Relaxed structures: Bi

The crystal structure of Bi was changed from Pmma to P2/m, hcp or bcc. The composition was held, and the atoms and the lattice relaxed within each structure's symmetry.

Bi (Pmma), started as Pmma, unstable to distortion according to a learned potential, relaxed in PBEsol (VASP):
{"group": "Pmma", "cell": {"a": 6.342, "b": 3.221, "c": 3.255}, "sites": [["Bi", "2e", 0.25, 0, 0.4177]]}
